Relaxed structures: InCu7O4

One point defect at a time was put into InCu7O4: O vacancy (3-fold site); Cu vacancy (site 4 of 4). The perfect cell has 24 atoms. Its lattice was held, and the atoms relaxed.

InCu7O4 (C2/m), relaxed in r2SCAN+D4:
{"group": "C2/m", "cell": {"a": 6.3, "b": 5.948, "c": 9.091, "beta": 100.3}, "sites": [["Cu", "2a", 0, 0, 0], ["Cu", "2c", 0, 0, 0.5], ["Cu", "2d", 0, 0.5, 0.5], ["Cu", "8j", 0.2148, 0.2457, 0.2768], ["In", "2b", 0, 0.5, 0], ["O", "4i", 0.2205, 0, 0.159], ["O", "4i", 0.2223, 0.5, 0.3926]]}

A neutral O vacancy (3-fold site) in InCu7O4 (C2/m), 24-atom cell, relaxed in r2SCAN:
23
Lattice="-4.0946 -4.352 0 4.6194 -4.3462 -0.0622 -3.146 -1.1423 8.969" pbc="T T T"
In 2.446 -6.404 0.251
Cu -4.083 -4.363 0.545
O -0.573 -3.563 1.311
Cu -1.456 -4.815 2.352
Cu 0.623 -2.606 2.352
Cu 0.9 -7.408 2.48
Cu 3.354 -4.8 2.48
O 1.997 -5.981 3.273
O -2.287 -6.053 3.474
Cu 0.867 -4.918 4.267
Cu -1.483 -2.707 4.333
Cu -1.077 -7.192 4.382
Cu -3.477 -4.933 4.469
O -0.292 -3.827 5.243
O -4.596 -3.881 5.589
Cu -3.269 -7.144 6.299
Cu -1.257 -5.006 6.299
Cu -5.596 -5.013 6.696
Cu -3.527 -2.813 6.696
O -2.12 -6.21 7.364
O -2.435 -1.811 7.811
Cu -2.953 -5.426 8.787
In -0.849 -3.303 8.753

A neutral O vacancy (3-fold site) in InCu7O4 (C2/m), 24-atom cell, relaxed in PBEsol:
23
Lattice="-4.0496 -4.3042 0 4.5759 -4.3053 0 -3.0492 -1.1882 8.9669" pbc="T T T"
In 2.395 -6.311 0.269
Cu -3.982 -4.368 0.551
O -0.596 -3.496 1.32
Cu -1.459 -4.752 2.363
Cu 0.605 -2.558 2.363
Cu 0.926 -7.358 2.541
Cu 3.351 -4.78 2.541
O 1.982 -5.921 3.316
O -2.226 -6.02 3.494
Cu 0.853 -4.86 4.293
Cu -1.472 -2.672 4.343
Cu -1.029 -7.146 4.437
Cu -3.412 -4.904 4.484
O -0.295 -3.78 5.269
O -4.52 -3.861 5.612
Cu -3.206 -7.071 6.314
Cu -1.236 -4.978 6.314
Cu -5.434 -5.054 6.724
Cu -3.385 -2.877 6.724
O -2.03 -6.205 7.401
O -2.277 -1.914 7.843
Cu -2.883 -5.402 8.798
In -0.651 -3.444 8.863

A neutral O vacancy (3-fold site) in InCu7O4 (C2/m), 24-atom cell, relaxed in r2SCAN+D4:
23
Lattice="-4.0757 -4.332 0 4.5882 -4.3168 -0.0404 -3.1069 -1.1602 8.9542" pbc="T T T"
In 2.42 -6.36 0.26
Cu -4.071 -4.337 0.531
O -0.58 -3.538 1.313
Cu -1.444 -4.797 2.352
Cu 0.625 -2.598 2.352
Cu 0.876 -7.356 2.484
Cu 3.32 -4.759 2.484
O 1.976 -5.943 3.277
O -2.269 -6.032 3.476
Cu 0.85 -4.883 4.268
Cu -1.485 -2.686 4.334
Cu -1.068 -7.162 4.397
Cu -3.456 -4.915 4.463
O -0.302 -3.8 5.249
O -4.564 -3.873 5.591
Cu -3.243 -7.121 6.304
Cu -1.241 -4.994 6.304
Cu -5.536 -5.023 6.699
Cu -3.475 -2.832 6.699
O -2.077 -6.212 7.369
O -2.373 -1.85 7.815
Cu -2.92 -5.42 8.779
In -0.78 -3.349 8.778

A neutral Cu vacancy (site 4 of 4) in InCu7O4 (C2/m), 24-atom cell, relaxed in r2SCAN:
{"group": "C2/m", "cell": {"a": 18.19, "b": 5.975, "c": 6.343, "beta": 100.11}, "sites": [["Cu", "2a", 0, 0, 0], ["Cu", "2c", 0, 0, 0.5], ["Cu", "2d", 0, 0.5, 0.5], ["Cu", "4i", 0.2499, 0, 0.2537], ["Cu", "8j", 0.1137, 0.2517, 0.8198], ["Cu", "8j", 0.1147, 0.2526, 0.3423], ["In", "4i", 0.2467, 0.5, 0.2454], ["O", "4i", 0.0539, 0, 0.7793], ["O", "4i", 0.0567, 0.5, 0.2892], ["O", "4i", 0.1718, 0.5, 0.8916], ["O", "4i", 0.1726, 0, 0.4016]]}

A neutral Cu vacancy (site 4 of 4) in InCu7O4 (C2/m), 24-atom cell, relaxed in PBEsol:
{"group": "C2/m", "cell": {"a": 18.153, "b": 5.91, "c": 6.283, "beta": 98.92}, "sites": [["Cu", "2a", 0, 0, 0], ["Cu", "2c", 0, 0, 0.5], ["Cu", "2d", 0, 0.5, 0.5], ["Cu", "4i", 0.2492, 0, 0.2576], ["Cu", "8j", 0.1136, 0.2522, 0.3459], ["Cu", "8j", 0.1139, 0.2527, 0.8149], ["In", "4i", 0.2457, 0.5, 0.2432], ["O", "4i", 0.0541, 0, 0.7769], ["O", "4i", 0.0558, 0.5, 0.2825], ["O", "4i", 0.1718, 0, 0.4098], ["O", "4i", 0.1722, 0.5, 0.8909]]}

A neutral Cu vacancy (site 4 of 4) in InCu7O4 (C2/m), 24-atom cell, relaxed in r2SCAN+D4:
{"group": "C2/m", "cell": {"a": 18.147, "b": 5.948, "c": 6.3, "beta": 99.68}, "sites": [["Cu", "2a", 0, 0, 0], ["Cu", "2c", 0, 0, 0.5], ["Cu", "2d", 0, 0.5, 0.5], ["Cu", "4i", 0.2479, 0, 0.2483], ["Cu", "8j", 0.1121, 0.2524, 0.3342], ["Cu", "8j", 0.1149, 0.2517, 0.8239], ["In", "4i", 0.2468, 0.5, 0.2518], ["O", "4i", 0.0537, 0.5, 0.2797], ["O", "4i", 0.0549, 0, 0.7788], ["O", "4i", 0.1702, 0, 0.3975], ["O", "4i", 0.1731, 0.5, 0.8969]]}
